Relaxed structures: Ti3W3Al2C4

Biaxial strain was applied to Ti3W3Al2C4 in the (10-10) plane. Positive strain is tensile. The atoms and the rest of the lattice relaxed, so that the only stress is the imposed one.

Ti3W3Al2C4 (P-3m1), -0.75% biaxial strain in the (10-10) plane, relaxed in PBE:
{"group": "C2/m", "cell": {"a": 5.267, "b": 3.004, "c": 18.601, "beta": 90.0}, "sites": [["Al", "4i", 0.0032, 0, 0.7504], ["C", "4i", 0.1672, 0.5, 0.5685], ["C", "4i", 0.1675, 0.5, 0.9301], ["Ti", "2c", 0, 0, 0.5], ["Ti", "4i", 0.1651, 0.5, 0.1299], ["W", "2a", 0, 0, 0], ["W", "4i", 0.1648, 0.5, 0.3659]]}

Ti3W3Al2C4 (P-3m1), -1.5% biaxial strain in the (10-10) plane, relaxed in PBE:
{"group": "C2/m", "cell": {"a": 5.292, "b": 2.981, "c": 18.46, "beta": 90.01}, "sites": [["Al", "4i", 0.0065, 0, 0.7506], ["C", "4i", 0.1678, 0.5, 0.5686], ["C", "4i", 0.1683, 0.5, 0.9298], ["Ti", "2c", 0, 0, 0.5], ["Ti", "4i", 0.1635, 0.5, 0.1304], ["W", "2a", 0, 0, 0], ["W", "4i", 0.1631, 0.5, 0.3654]]}

Ti3W3Al2C4 (P-3m1), -2.25% biaxial strain in the (10-10) plane, relaxed in PBE:
{"group": "C2/m", "cell": {"a": 5.318, "b": 2.959, "c": 18.32, "beta": 90.01}, "sites": [["Al", "4i", 0.01, 0, 0.7508], ["C", "4i", 0.1684, 0.5, 0.5688], ["C", "4i", 0.1691, 0.5, 0.9295], ["Ti", "2c", 0, 0, 0.5], ["Ti", "4i", 0.162, 0.5, 0.1308], ["W", "2a", 0, 0, 0], ["W", "4i", 0.1613, 0.5, 0.365]]}

Ti3W3Al2C4 (P-3m1), -2.25% biaxial strain in the (10-10) plane, other dimensions held, relaxed in PBE:
{"group": "C2/m", "cell": {"a": 5.242, "b": 2.959, "c": 18.32, "beta": 90.0}, "sites": [["Al", "4i", 0.0066, 0, 0.751], ["C", "4i", 0.1679, 0.5, 0.5687], ["C", "4i", 0.1683, 0.5, 0.9294], ["Ti", "2c", 0, 0, 0.5], ["Ti", "4i", 0.1635, 0.5, 0.1312], ["W", "2a", 0, 0, 0], ["W", "4i", 0.1631, 0.5, 0.3647]]}
